Y2TeH4 (R-3m)

Y2TeH4 was modelled from La2TeH4 (R-3m) by replacing La by Y.

How was it computed?
Structure relaxed by PBEsol in our DFT code. Also run on that structure: optB86b-vdW+SOC (VASP). Relaxed separately: the hybrid HSE06 (our DFT code) and the machine-learned potential MACE-MPA-0.

Computing times, on virtual CPUs of a shared AMD EPYC server
Method | k-points | One run
PBEsol (our DFT code) | 10×10×10 | 22 s on 1 CPU
optB86b-vdW+SOC (VASP) | 10×10×10 | not given
r2SCAN (our DFT code) | 10×10×10 | 23 s on 1 CPU
mBEEF (VASP) | 10×10×10 | not given
HSE06 (our DFT code) | 10×10×10 | 93 s on 12 CPUs
RPA@r2SCAN (VASP) | n/a | not given
MACE-MPA-0 | n/a | under 1 s on 1 CPU
One run is the wall time to compute the 7-atom cell from scratch, at fixed geometry with those k-points, plus any analysis of its bands, orbitals and charges, which differs between methods. The RPA's time for a cell covers about twenty starts of its program, on the primitive cell and several k-meshes, which count as one run.

Where are the atoms?
The crystal is trigonal, R-3m (No. 166, hexagonal axes), with a = 3.796 Å, c = 22.341 Å. Its sites are H 6c (0, 0, 0.1373), 6c (0, 0, 0.4353); Te 3a (0, 0, 0); Y 6c (0, 0, 0.2365).

What does the calculation predict?
Property | Method and value
Band gap (eV) | PBEsol gives 0.82, HSE06 gives 1.81, optB86b-vdW+SOC gives 1.08
Formation energy (eV/atom) | PBEsol gives −0.906, HSE06 gives −0.964, MACE-MPA-0 gives −0.883
Volume per atom (Å³) | PBEsol gives 13.27, HSE06 gives 13.68, MACE-MPA-0 gives 14.01
Bulk modulus (GPa) | PBEsol gives 81, MACE-MPA-0 gives 75
Harmonic-mean hole mass (m_e) | PBEsol gives 0.11
Shear modulus (GPa) | PBEsol gives 59, MACE-MPA-0 gives 52
Debye temperature from elasticity (K) | PBEsol gives 452, MACE-MPA-0 gives 432
Highest TO phonon at Γ (cm⁻¹) | PBEsol gives 1150, MACE-MPA-0 gives 1085

In PBEsol the gap is indirect; the valence edge is mainly H s; the conduction edge is mainly Y d.

What is known of its stability?
At 0 K, PBEsol finds no imaginary vibration at the zone centre. The RPA's numerical error is about 5 meV per atom in a crystal with a clear gap and 15 in one without, or at times three times that, so it doesn't resolve smaller differences. In RPA@r2SCAN (VASP), at the PBEsol geometry and so with some strain energy, this crystal's formation energy from the elements is −0.947 eV/atom.